Relaxed structures: LiSc2RuO6

One point defect at a time was put into LiSc2RuO6: O vacancy (site 2 of 3); Ru vacancy; Li-on-Ru antisite. The perfect cell has 40 atoms. Its lattice was held, and the atoms relaxed.

LiSc2RuO6 (P21/c), spin-polarized, not the ground state, relaxed in r2SCAN+D3(BJ):
{"group": "P2_1/c", "cell": {"a": 5.001, "b": 5.317, "c": 8.953, "beta": 121.37}, "sites": [["Li", "2a", 0, 0, 0], ["O", "4e", 0.1286, 0.6901, 0.9369], ["O", "4e", 0.2297, 0.2041, 0.9101], ["O", "4e", 0.4221, 0.5746, 0.7676], ["Ru", "2d", 0.5, 0, 0.5], ["Sc", "4e", 0.2032, 0.5744, 0.2393]]}

A neutral O vacancy (site 2 of 3) in LiSc2RuO6 (P21/c), 40-atom cell, spin-polarized, not the ground state, relaxed in r2SCAN:
39
Lattice="-5.0184 5.3206 -0.0084 -5.0184 -5.3206 -0.0084 0.3238 0 7.7436" pbc="T T T"
Ru -7.51 -2.534 0.027
Ru -7.546 2.634 0.021
O -5.875 -3.539 0.371
O -1.552 -1.127 0.726
O -6.121 1.51 0.692
O -6.571 -1.085 0.794
O -3.281 -3.032 1.779
Sc -5.034 2.945 1.782
Sc -5.163 -2.189 1.948
O -3.149 2.23 1.863
O -9.228 -0.422 2.015
Sc -2.227 0.377 2.016
O -4.12 -0.369 2.107
Sc -7.309 0.416 2.13
O -5.813 -3.748 3.132
O -5.672 1.69 3.343
O -6.414 -0.967 3.42
O -1.477 -0.954 3.506
Li -2.493 -2.612 3.649
Ru -4.847 -5.273 3.827
Li -7.306 -2.678 3.921
Ru -4.788 0.025 3.931
O -8.244 1.011 4.153
O -3.863 3.85 4.527
O -3.945 -1.642 4.552
O -3.206 1.053 4.644
Sc -2.35 -0.581 5.506
Sc -7.325 -0.3 5.519
Sc -4.704 2.318 5.513
O -0.5 0.421 5.641
O -5.454 0.396 5.787
O -6.538 -2.17 5.925
Sc -4.667 -2.993 6.003
O -6.514 2.972 5.973
O -8.143 1.068 6.957
O -3.627 -1.491 7.173
O -3.94 3.113 7.295
Li -4.944 -0.062 7.605
Li -4.697 -5.313 7.728

A neutral O vacancy (site 2 of 3) in LiSc2RuO6 (P21/c), 40-atom cell, spin-polarized, not the ground state, relaxed in PBEsol:
39
Lattice="-4.9912 5.3077 -0.0065 -4.9912 -5.3077 -0.0065 0.3192 0 7.689" pbc="T T T"
Ru -7.506 2.624 0.002
Ru -7.45 -2.496 0.051
O -5.854 -3.543 0.414
O -1.548 -1.112 0.695
O -6.062 1.501 0.691
O -6.521 -1.079 0.812
O -3.241 -3.008 1.786
O -3.164 2.193 1.773
Sc -5.059 2.971 1.774
Sc -5.095 -2.211 1.962
O -9.166 -0.424 1.99
Sc -2.178 0.359 1.996
O -4.095 -0.359 2.102
Sc -7.287 0.454 2.131
O -5.801 -3.73 3.126
O -5.628 1.701 3.334
O -6.387 -0.953 3.409
O -1.494 -0.966 3.466
Li -2.437 -2.619 3.686
Ru -4.834 -5.272 3.808
Li -7.267 -2.67 3.915
Ru -4.768 0.023 3.898
O -8.188 1.021 4.15
O -3.955 -1.656 4.48
O -3.835 3.825 4.492
O -3.21 1.051 4.585
Sc -2.345 -0.58 5.474
Sc -7.323 -0.286 5.484
Sc -4.689 2.322 5.499
O -0.519 0.419 5.634
O -5.43 0.38 5.737
Sc -4.594 -3.012 5.938
O -6.503 -2.184 5.93
O -6.516 2.936 5.87
O -8.108 1.04 6.917
O -3.627 -1.478 7.085
O -3.902 3.187 7.232
Li -4.878 -0.053 7.573
Li -4.681 5.288 7.638

A neutral O vacancy (site 2 of 3) in LiSc2RuO6 (P21/c), 40-atom cell, spin-polarized, not the ground state, relaxed in r2SCAN+D3(BJ):
39
Lattice="-5.0006 5.3173 -0.0098 -5.0006 -5.3173 -0.0098 0.3249 0 7.6445" pbc="T T T"
Ru -7.482 -2.532 0.025
Ru -7.521 2.626 0.012
O -5.868 -3.556 0.399
O -1.56 -1.11 0.675
O -6.079 1.52 0.671
O -6.545 -1.083 0.782
O -3.25 -3.012 1.783
Sc -5.032 2.976 1.769
Sc -5.124 -2.18 1.939
O -3.144 2.258 1.86
O -9.199 -0.395 1.962
O -4.11 -0.333 2.041
Sc -2.201 0.407 1.971
Sc -7.289 0.43 2.097
O -5.787 -3.729 3.126
O -5.66 1.702 3.311
O -6.397 -0.953 3.386
O -1.47 -0.956 3.433
Li -2.445 -2.626 3.646
Ru -4.832 -5.273 3.782
Li -7.296 -2.67 3.85
Ru -4.767 0.03 3.867
O -8.219 1.016 4.141
O -3.848 3.833 4.446
O -3.931 -1.649 4.456
O -3.185 1.046 4.574
Sc -2.347 -0.586 5.448
Sc -4.699 2.305 5.431
Sc -7.303 -0.326 5.47
O -0.5 0.388 5.607
O -5.425 0.371 5.722
O -6.506 -2.204 5.835
O -6.523 2.937 5.846
Sc -4.628 -3.018 5.888
O -8.112 1.046 6.897
O -3.634 -1.513 7.075
O -3.921 3.152 7.185
Li -4.887 -0.06 7.544
Li 0.311 -0.005 7.611

A neutral Ru vacancy in LiSc2RuO6 (P21/c), 40-atom cell, spin-polarized, not the ground state, relaxed in r2SCAN:
39
Lattice="-5.0184 5.3206 -0.0084 -5.0184 -5.3206 -0.0084 0.3238 0 7.7436" pbc="T T T"
Li -5.018 0 -0.008
Li 0 0 0
Ru -2.509 2.66 -0.004
O -5.826 1.671 0.334
O -5.938 -3.643 0.439
O -1.514 -0.892 0.589
O -6.661 -1.105 0.656
Sc -7.484 0.812 1.153
Sc -5.27 3.069 1.626
Sc -4.928 -2.232 1.695
O -3.229 2.294 1.728
Sc -2.18 0.394 1.983
O -3.181 -2.964 2.092
O -4.069 -0.366 2.133
O -9.084 -0.319 2.184
O -5.768 -3.802 3.106
O -5.741 1.432 3.059
O -1.269 -1.067 3.229
O -6.237 -1.124 3.403
Li -2.347 -2.66 3.868
Ru -4.857 0 3.863
Ru 0.162 0 3.872
Li -2.347 2.66 3.868
O -3.476 1.124 4.324
O -8.444 1.067 4.498
O -3.945 3.802 4.621
O -3.972 -1.432 4.668
O -0.629 0.319 5.543
O -5.645 0.366 5.593
O -6.532 2.964 5.635
Sc -7.533 -0.394 5.744
O -6.484 -2.294 5.999
Sc -4.785 2.232 6.031
Sc -4.444 -3.069 6.1
Sc -2.229 -0.812 6.574
O -8.199 0.892 7.138
O -3.052 1.105 7.07
O -3.775 3.643 7.288
O -3.887 -1.671 7.393

A neutral Ru vacancy in LiSc2RuO6 (P21/c), 40-atom cell, spin-polarized, not the ground state, relaxed in PBEsol:
39
Lattice="-4.9912 5.3077 -0.0065 -4.9912 -5.3077 -0.0065 0.3192 0 7.689" pbc="T T T"
Li -4.991 0 -0.007
Li 0 0 0
Ru -2.496 2.654 -0.003
O -5.79 1.679 0.346
O -5.914 -3.643 0.424
O -1.527 -0.872 0.59
O -6.615 -1.116 0.67
Sc -7.439 0.79 1.146
Sc -4.857 -2.261 1.643
O -3.226 2.287 1.727
Sc -5.258 3.082 1.652
Sc -2.202 0.4 2.005
O -3.116 -2.949 2.054
O -4.108 -0.372 2.086
O -9.046 -0.338 2.15
O -5.727 -3.771 3.075
O -5.653 1.497 3.095
O -1.292 -1.052 3.217
O -6.305 -1.016 3.447
Li -2.336 -2.654 3.841
Ru -4.832 0 3.838
Ru 0.16 0 3.845
Li -2.336 2.654 3.841
O -3.358 1.016 4.229
O -8.372 1.052 4.459
O -4.01 -1.497 4.581
O -3.936 3.771 4.601
O -0.617 0.338 5.526
O -5.555 0.372 5.59
O -6.547 2.949 5.622
Sc -7.461 -0.4 5.671
O -6.437 -2.287 5.949
Sc -4.405 -3.082 6.024
Sc -4.806 2.261 6.033
Sc -2.224 -0.79 6.53
O -3.048 1.116 7.006
O -8.136 0.872 7.086
O -3.873 -1.679 7.33
O -3.749 3.643 7.252

A neutral Ru vacancy in LiSc2RuO6 (P21/c), 40-atom cell, spin-polarized, not the ground state, relaxed in r2SCAN+D3(BJ):
39
Lattice="-5.0006 5.3173 -0.0098 -5.0006 -5.3173 -0.0098 0.3249 0 7.6445" pbc="T T T"
Li -5.001 0 -0.01
Li 0 0 0
Ru -2.5 2.659 -0.005
O -5.801 1.675 0.335
O -5.915 -3.642 0.437
O -6.635 -1.1 0.631
O -1.52 -0.888 0.585
Sc -7.451 0.808 1.15
Sc -5.255 3.082 1.616
Sc -4.908 -2.228 1.674
O -3.212 2.313 1.733
Sc -2.19 0.408 1.97
O -3.156 -2.946 2.068
O -9.074 -0.318 2.118
O -4.084 -0.346 2.067
O -5.74 -3.787 3.084
O -5.708 1.46 3.055
O -1.283 -1.054 3.21
O -6.254 -1.09 3.362
Li -2.338 -2.659 3.817
Ru -4.838 0 3.812
Ru 0.162 0 3.822
Li -2.338 2.659 3.817
O -3.422 1.09 4.263
O -8.394 1.054 4.415
O -3.936 3.787 4.541
O -3.969 -1.46 4.57
O -0.602 0.318 5.507
O -5.593 0.346 5.558
O -6.52 2.946 5.557
Sc -7.486 -0.408 5.655
O -6.464 -2.313 5.892
Sc -4.422 -3.082 6.009
Sc -4.768 2.228 5.951
Sc -2.225 -0.808 6.475
O -8.156 0.888 7.04
O -3.041 1.1 6.994
O -3.761 3.642 7.188
O -3.876 -1.675 7.29

A neutral Li-on-Ru antisite in LiSc2RuO6 (P21/c), 40-atom cell, spin-polarized, not the ground state, relaxed in r2SCAN:
40
Lattice="-5.0184 5.3206 -0.0084 -5.0184 -5.3206 -0.0084 0.3238 0 7.7436" pbc="T T T"
Li -2.509 -2.66 -0.004
Li -5.018 0 -0.008
Li 0 0 0
Ru -2.509 2.66 -0.004
O -5.924 -3.644 0.374
O -5.894 1.621 0.429
O -6.627 -1.129 0.651
O -1.477 -0.952 0.712
Sc -4.88 -2.315 1.635
O -3.186 2.276 1.734
Sc -5.225 3.072 1.651
Sc -7.158 0.54 1.83
O -3.124 -3.065 1.95
Sc -2.207 0.357 1.969
O -4.147 -0.394 2.121
O -9.067 -0.399 2.219
O -5.727 -3.802 3.038
O -5.704 1.541 3.119
O -1.309 -1.04 3.304
O -6.439 -0.938 3.357
Li -2.347 -2.66 3.868
Ru -4.857 0 3.863
Ru 0.162 0 3.872
Li -2.347 2.66 3.868
O -3.274 0.938 4.369
O -8.404 1.04 4.423
O -4.009 -1.541 4.607
O -3.986 3.802 4.688
O -0.646 0.399 5.508
O -5.566 0.394 5.606
Sc -7.506 -0.357 5.758
O -6.589 3.065 5.776
Sc -2.555 -0.54 5.897
O -6.527 -2.276 5.993
Sc -4.488 -3.072 6.075
Sc -4.833 2.315 6.092
O -8.236 0.952 7.015
O -3.087 1.129 7.075
O -3.819 -1.621 7.298
O -3.789 3.644 7.353

A neutral Li-on-Ru antisite in LiSc2RuO6 (P21/c), 40-atom cell, spin-polarized, not the ground state, relaxed in PBEsol:
40
Lattice="-4.9912 5.3077 -0.0065 -4.9912 -5.3077 -0.0065 0.3192 0 7.689" pbc="T T T"
Li -2.496 -2.654 -0.003
Li -4.991 0 -0.007
Li 0 0 0
Ru -2.496 2.654 -0.003
O -5.905 -3.643 0.366
O -5.85 1.642 0.408
O -6.598 -1.123 0.657
O -1.482 -0.936 0.688
Sc -4.818 -2.317 1.587
O -3.18 2.268 1.734
Sc -5.206 3.08 1.661
Sc -7.114 0.55 1.821
O -3.079 -3.046 1.938
Sc -2.213 0.351 1.963
O -4.152 -0.392 2.078
O -9.006 -0.407 2.19
O -5.69 -3.787 3.01
O -5.671 1.557 3.107
O -1.314 -1.04 3.277
O -6.422 -0.906 3.383
Li -2.336 -2.654 3.841
Ru -4.832 0 3.838
Ru 0.16 0 3.845
Li -2.336 2.654 3.841
O -3.241 0.906 4.293
O -8.35 1.04 4.399
O -3.992 -1.557 4.569
O -3.973 3.787 4.666
O -0.657 0.407 5.486
O -5.511 0.392 5.598
Sc -7.45 -0.351 5.713
O -6.585 3.046 5.738
O -6.484 -2.268 5.942
Sc -2.549 -0.55 5.855
Sc -4.458 -3.08 6.015
Sc -4.845 2.317 6.089
O -8.181 0.936 6.988
O -3.066 1.123 7.019
O -3.813 -1.642 7.268
O -3.758 3.643 7.31

A neutral Li-on-Ru antisite in LiSc2RuO6 (P21/c), 40-atom cell, spin-polarized, not the ground state, relaxed in r2SCAN+D3(BJ):
40
Lattice="-5.0006 5.3173 -0.0098 -5.0006 -5.3173 -0.0098 0.3249 0 7.6445" pbc="T T T"
Li -2.5 -2.659 -0.005
Li -5.001 0 -0.01
Li 0 0 0
Ru -2.5 2.659 -0.005
O -5.9 -3.636 0.399
O -5.872 1.623 0.419
O -6.613 -1.106 0.594
O -1.491 -0.954 0.651
Sc -5.217 3.081 1.629
Sc -4.878 -2.279 1.652
O -3.169 2.313 1.742
Sc -7.16 0.557 1.777
O -3.117 -3.031 1.946
Sc -2.185 0.375 1.907
O -9.06 -0.374 2.142
O -4.114 -0.353 2.07
O -5.711 -3.79 3.035
O -5.694 1.542 3.095
O -6.382 -0.969 3.247
O -1.318 -1.029 3.252
Li -2.338 -2.659 3.817
Ru -4.838 0 3.812
Ru 0.162 0 3.822
Li -2.338 2.659 3.817
O -8.358 1.029 4.373
O -3.294 0.969 4.378
O -3.982 -1.542 4.53
O -3.965 3.79 4.59
O -0.616 0.374 5.482
O -5.562 0.353 5.555
Sc -7.491 -0.375 5.718
O -6.559 3.031 5.679
Sc -2.517 -0.557 5.848
O -6.507 -2.313 5.883
Sc -4.459 -3.081 5.996
Sc -4.798 2.279 5.973
O -8.185 0.954 6.974
O -3.063 1.106 7.031
O -3.804 -1.623 7.205
O -3.777 3.636 7.226
